Orthorhombic SrAu2B2 from first principles

This crystal was derived from SrIr2B2 (Fddd) by replacing Ir by Au.

The geometry is from r2SCAN (VASP, 520 eV cutoff) under symmetry constraints. Values from PBEsol (VASP) and the machine-learned potential PET-OMat-S follow a separate relaxation.

Computing times, on virtual CPUs of a shared Intel Xeon server
Method | k-points | One run
r2SCAN (VASP) | 7×7×7 | not given
r2SCAN (GPAW) | 7×7×7 | 11 min on 8 CPUs
PBEsol (VASP) | 7×7×7 | not given
SCAN (VASP) | 7×7×7 | not given
HSE06 (VASP) | 6×6×6 | not given
PET-OMat-S | n/a | under 1 s on 1 CPU
One run is the wall time to compute the 10-atom cell from scratch, at fixed geometry with those k-points, plus any analysis of its bands, orbitals and charges, which differs between methods. HSE06 (VASP) takes its exact exchange from every second k-point along each axis.

The cell's proportions changed by 23% as it relaxed. A machine-learned potential finds that this structure, once disturbed, distorts and gains at least 225 meV per atom. The density of states is a broadened average over interpolated bands, and can be 20% or more from the value at the Fermi level itself.

Formation energy (eV/atom): r2SCAN gives 0.063, PBEsol gives 0.065, PET-OMat-S gives 0.074
Volume per atom (Å³): r2SCAN gives 17.26, PBEsol gives 16.66, PET-OMat-S gives 17.31
Density of states at E_F (states/eV per atom): r2SCAN gives 0.36, PBEsol gives 0.39

It has no band gap in r2SCAN. It has none in HSE06 either.

At 0 K, PET-OMat-S finds it unstable, with imaginary vibration at the zone centre (down to 102i cm⁻¹). In r2SCAN it is unstable against its elements.

The crystal is orthorhombic (Fddd). Its primitive cell in extended XYZ format, in Å:
10
Lattice="4.657 -3.0031 5.2296 -1.6143 -2.5033 5.2296 3.0427 -5.5064 0" pbc="T T T"
B 0.272 -1.948 2.615
B -0.365 -3.309 5.23
B 2.77 -3.559 2.615
B 6.451 -7.704 5.23
Sr 4.564 -8.26 7.844
Sr 3.043 -5.506 5.23
Au 1.521 -2.753 0.881
Au 3.043 -5.506 1.734
Au 1.521 -2.753 4.349
Au 3.043 -5.506 8.725